Relaxed structures: BaAgSeF

A uniaxial stress strained BaAgSeF along [100]. Positive strain is tensile. The atoms and the rest of the lattice relaxed, so that the only stress is the imposed one.

BaAgSeF (P4/nmm), relaxed in LDA (VASP):
{"group": "P4/nmm", "origin": 2, "cell": {"a": 4.255, "c": 9.122}, "sites": [["Ag", "2a", 0.25, 0.75, 0], ["Ba", "2c", 0.25, 0.25, 0.6615], ["F", "2b", 0.25, 0.75, 0.5], ["Se", "2c", 0.25, 0.25, 0.182]]}

BaAgSeF (P4/nmm), +1% uniaxial strain along [100], relaxed in HSE06 (our DFT code):
{"group": "Pmmn", "origin": 2, "cell": {"a": 4.362, "b": 4.406, "c": 9.461}, "sites": [["Ag", "2a", 0.25, 0.25, 0.9994], ["Ba", "2b", 0.25, 0.75, 0.3416], ["F", "2a", 0.25, 0.25, 0.4996], ["Se", "2b", 0.25, 0.75, 0.8198]]}

BaAgSeF (P4/nmm), +1% uniaxial strain along [100], relaxed in PBEsol (our DFT code):
{"group": "Pmmn", "origin": 2, "cell": {"a": 4.302, "b": 4.345, "c": 9.22}, "sites": [["Ag", "2a", 0.25, 0.25, 0.9994], ["Ba", "2b", 0.25, 0.75, 0.3387], ["F", "2a", 0.25, 0.25, 0.4995], ["Se", "2b", 0.25, 0.75, 0.819]]}

BaAgSeF (P4/nmm), +1% uniaxial strain along [100], relaxed in r2SCAN (our DFT code):
{"group": "Pmmn", "origin": 2, "cell": {"a": 4.354, "b": 4.398, "c": 9.422}, "sites": [["Ag", "2a", 0.25, 0.25, 0.9994], ["Ba", "2b", 0.25, 0.75, 0.3412], ["F", "2a", 0.25, 0.25, 0.4995], ["Se", "2b", 0.25, 0.75, 0.8185]]}

BaAgSeF (P4/nmm), +2% uniaxial strain along [100], relaxed in HSE06 (our DFT code):
{"group": "Pmmn", "origin": 2, "cell": {"a": 4.361, "b": 4.45, "c": 9.403}, "sites": [["Ag", "2a", 0.25, 0.25, 0.999], ["Ba", "2b", 0.25, 0.75, 0.3418], ["F", "2a", 0.25, 0.25, 0.4993], ["Se", "2b", 0.25, 0.75, 0.8198]]}

BaAgSeF (P4/nmm), +2% uniaxial strain along [100], relaxed in PBEsol (our DFT code):
{"group": "Pmmn", "origin": 2, "cell": {"a": 4.302, "b": 4.388, "c": 9.157}, "sites": [["Ag", "2a", 0.25, 0.25, 0.9989], ["Ba", "2b", 0.25, 0.75, 0.3388], ["F", "2a", 0.25, 0.25, 0.499], ["Se", "2b", 0.25, 0.75, 0.819]]}

BaAgSeF (P4/nmm), +2% uniaxial strain along [100], relaxed in r2SCAN (our DFT code):
{"group": "Pmmn", "origin": 2, "cell": {"a": 4.355, "b": 4.442, "c": 9.359}, "sites": [["Ag", "2a", 0.25, 0.25, 0.999], ["Ba", "2b", 0.25, 0.75, 0.3414], ["F", "2a", 0.25, 0.25, 0.4991], ["Se", "2b", 0.25, 0.75, 0.8185]]}

BaAgSeF (P4/nmm), +3% uniaxial strain along [100], relaxed in HSE06 (our DFT code):
{"group": "Pmmn", "origin": 2, "cell": {"a": 4.362, "b": 4.494, "c": 9.345}, "sites": [["Ag", "2a", 0.25, 0.25, 0.9986], ["Ba", "2b", 0.25, 0.75, 0.342], ["F", "2a", 0.25, 0.25, 0.4991], ["Se", "2b", 0.25, 0.75, 0.8199]]}

BaAgSeF (P4/nmm), +3% uniaxial strain along [100], relaxed in PBEsol (our DFT code):
{"group": "Pmmn", "origin": 2, "cell": {"a": 4.304, "b": 4.432, "c": 9.094}, "sites": [["Ag", "2a", 0.25, 0.25, 0.9985], ["Ba", "2b", 0.25, 0.75, 0.339], ["F", "2a", 0.25, 0.25, 0.4986], ["Se", "2b", 0.25, 0.75, 0.8191]]}

BaAgSeF (P4/nmm), +3% uniaxial strain along [100], relaxed in r2SCAN (our DFT code):
{"group": "Pmmn", "origin": 2, "cell": {"a": 4.357, "b": 4.485, "c": 9.294}, "sites": [["Ag", "2a", 0.25, 0.25, 0.9986], ["Ba", "2b", 0.25, 0.75, 0.3415], ["F", "2a", 0.25, 0.25, 0.4987], ["Se", "2b", 0.25, 0.75, 0.8185]]}

BaAgSeF (P4/nmm), +3% uniaxial strain along [100], relaxed in LDA (VASP):
{"group": "Pmmn", "origin": 2, "cell": {"a": 4.26, "b": 4.383, "c": 8.921}, "sites": [["Ag", "2a", 0.25, 0.25, 0.9984], ["Ba", "2b", 0.25, 0.75, 0.339], ["F", "2a", 0.25, 0.25, 0.4982], ["Se", "2b", 0.25, 0.75, 0.8179]]}

BaAgSeF (P4/nmm), +3% uniaxial strain along [100], other dimensions held, relaxed in HSE06 (our DFT code):
{"group": "Pmmn", "origin": 2, "cell": {"a": 4.363, "b": 4.494, "c": 9.518}, "sites": [["Ag", "2a", 0.25, 0.25, 0.9987], ["Ba", "2b", 0.25, 0.75, 0.3426], ["F", "2a", 0.25, 0.25, 0.4993], ["Se", "2b", 0.25, 0.75, 0.8211]]}

BaAgSeF (P4/nmm), +3% uniaxial strain along [100], other dimensions held, relaxed in PBEsol (our DFT code):
{"group": "Pmmn", "origin": 2, "cell": {"a": 4.302, "b": 4.432, "c": 9.281}, "sites": [["Ag", "2a", 0.25, 0.25, 0.9984], ["Ba", "2b", 0.25, 0.75, 0.3397], ["F", "2a", 0.25, 0.25, 0.4988], ["Se", "2b", 0.25, 0.75, 0.8207]]}

BaAgSeF (P4/nmm), +3% uniaxial strain along [100], other dimensions held, relaxed in r2SCAN (our DFT code):
{"group": "Pmmn", "origin": 2, "cell": {"a": 4.355, "b": 4.485, "c": 9.485}, "sites": [["Ag", "2a", 0.25, 0.25, 0.9987], ["Ba", "2b", 0.25, 0.75, 0.3422], ["F", "2a", 0.25, 0.25, 0.4989], ["Se", "2b", 0.25, 0.75, 0.8199]]}
